Relaxed structures: Zr6GaAl

In Zr6GaAl, every Zr atom was replaced by Sc, Nb, Hf or Ta. Each began in the structure of Zr6GaAl, and the atoms and the lattice relaxed within its symmetry.

Zr6GaAl (P-6m2), relaxed in PBEsol (VASP):
{"group": "P-6m2", "cell": {"a": 6.101, "c": 5.008}, "sites": [["Al", "1b", 0, 0, 0.5], ["Ga", "1e", "2/3", "1/3", 0], ["Zr", "3j", 0.1621, 0.3242, 0], ["Zr", "3k", 0.5051, 0.0102, 0.5]]}

Sc6GaAl (P-6m2), relaxed in PBEsol (VASP):
{"group": "P-6m2", "cell": {"a": 6.205, "c": 4.947}, "sites": [["Al", "1b", 0, 0, 0.5], ["Ga", "1e", "2/3", "1/3", 0], ["Sc", "3j", 0.1612, 0.3224, 0], ["Sc", "3k", 0.5057, 0.0115, 0.5]]}

Nb6GaAl (P-6m2), unstable to distortion according to a learned potential, relaxed in PBEsol (VASP):
{"group": "P-6m2", "cell": {"a": 5.754, "c": 4.733}, "sites": [["Al", "1b", 0, 0, 0.5], ["Ga", "1e", "2/3", "1/3", 0], ["Nb", "3j", 0.167, 0.3339, 0], ["Nb", "3k", 0.003, 0.5015, 0.5]]}

Hf6GaAl (P-6m2), relaxed in PBEsol (VASP):
{"group": "P-6m2", "cell": {"a": 6.038, "c": 4.945}, "sites": [["Al", "1b", 0, 0, 0.5], ["Ga", "1e", "2/3", "1/3", 0], ["Hf", "3j", 0.1635, 0.327, 0], ["Hf", "3k", 0.5035, 0.007, 0.5]]}

Ta6GaAl (P-6m2), unstable to distortion according to a learned potential, relaxed in r2SCAN (VASP):
{"group": "P-6m2", "cell": {"a": 5.796, "c": 4.798}, "sites": [["Al", "1b", 0, 0, 0.5], ["Ga", "1e", "2/3", "1/3", 0], ["Ta", "3j", 0.1676, 0.3353, 0], ["Ta", "3k", 0.0051, 0.5026, 0.5]]}

Ta6GaAl (P-6m2), unstable to distortion according to a learned potential, relaxed in PBEsol (VASP):
{"group": "P-6m2", "cell": {"a": 5.757, "c": 4.763}, "sites": [["Al", "1b", 0, 0, 0.5], ["Ga", "1e", "2/3", "1/3", 0], ["Ta", "3j", 0.1675, 0.3351, 0], ["Ta", "3k", 0.0036, 0.5018, 0.5]]}

Ta6GaAl (P-6m2), held on the lattice of Zr6GaAl, relaxed in r2SCAN (VASP):
{"group": "P-6m2", "cell": {"a": 6.173, "c": 5.055}, "sites": [["Al", "1b", 0, 0, 0.5], ["Ga", "1e", "2/3", "1/3", 0], ["Ta", "3j", 0.1757, 0.3513, 0], ["Ta", "3k", 0.0216, 0.5108, 0.5]]}

Ta6GaAl (P-6m2), held on the lattice of Zr6GaAl, relaxed in PBEsol (VASP):
{"group": "P-6m2", "cell": {"a": 6.101, "c": 5.008}, "sites": [["Al", "1b", 0, 0, 0.5], ["Ga", "1e", "2/3", "1/3", 0], ["Ta", "3j", 0.1725, 0.345, 0], ["Ta", "3k", 0.0225, 0.5113, 0.5]]}
